Trigonal Ta3VN2 from first principles

This crystal was modelled from Ta3MoN2 (P3m1; itself made from Ta2N by substitution) by replacing Mo by V.

Structure relaxed by PBEsol in a DFT program. Relaxed separately: the machine-learned potential PET-OMat-S.

Computing times, on virtual CPUs of a shared AMD EPYC server
Method | k-points | One run
PBEsol | 15×15×4 | 36 s on 1 CPU
r2SCAN | 15×15×4 | 60 s on 1 CPU
HSE06 | 12×12×3 | 66 s on 4 CPUs
HSEsol+SOC | 12×12×3 | 3 min on 12 CPUs
PET-OMat-S | n/a | under 1 s on 1 CPU
One run is the wall time to compute the 6-atom cell from scratch, at fixed geometry with those k-points, plus any analysis of its bands, orbitals and charges, which differs between methods.

The plasma energy is the unscreened one, from the bands' slopes on the Fermi surface, which was sampled on a fine grid of its own, and not on the k-mesh. It is not the plasmon's energy, which is shifted by transitions between bands. Among metals that have been measured, Drude fits to optical data mostly come within 10% of such values for simple and noble metals. They are up to about 40% lower for transition metals and their compounds, and lower still for strongly correlated ones. The mean over directions is a root mean square. Spin-orbit coupling can matter with Ta: in tests on metals with 5d elements, it lowered the plasma energy by 5% typically and 17% at most. The resistivity is only the part that phonons cause in a perfect, ordered crystal, by the Boltzmann equation with harmonic phonons and no thermal expansion. In tests, half of 74 compounds measured 1.1 to 2 times r2SCAN's value, or 1.2 to 2.1 times PBEsol's, in part from their defects. A quarter measured more, carbides often several times as much, and a few about a third less than was computed. Spin-orbit coupling is left out, and can matter with Ta: in tests with Ta, W, Re, Ir and Pt, leaving it out put the resistivity 4 to 36% low. The mean over directions is the inverse of the mean conductivity, and is near a polycrystal's value.

{"space_group": "P3m1 (No. 156)", "abc_angstrom": [3.037, 3.037, 9.41], "angles": [90, 90, 120], "sites": [["N", "1b", 0.3333, 0.6667, 0.9867], ["N", "1b", 0.3333, 0.6667, 0.5052], ["V", "1a", 0, 0, 0.8791], ["Ta", "1a", 0, 0, 0.374], ["Ta", "1c", 0.6667, 0.3333, 0.1183], ["Ta", "1c", 0.6667, 0.3333, 0.6368]]}

Method | Formation energy (eV/atom) | Volume per atom (Å³) | Resistivity from phonons at 300 K (mean over directions), in μΩ cm | Drude plasma energy (mean over directions), in eV
PBEsol | −0.940 | 12.53 | 17.6 | 5.30
PET-OMat-S | −0.847 | 12.85 | n/a | n/a

It has no band gap in PBEsol, and the states at the Fermi level are mainly Ta d and V d. It has none in HSE06 or HSEsol+SOC either. r2SCAN in a DFT program disagrees on the resistivity from phonons at 300 K (mean over directions), giving 25.1 μΩ cm.

At 0 K, PBEsol finds no imaginary vibration in a supercell of 300 atoms.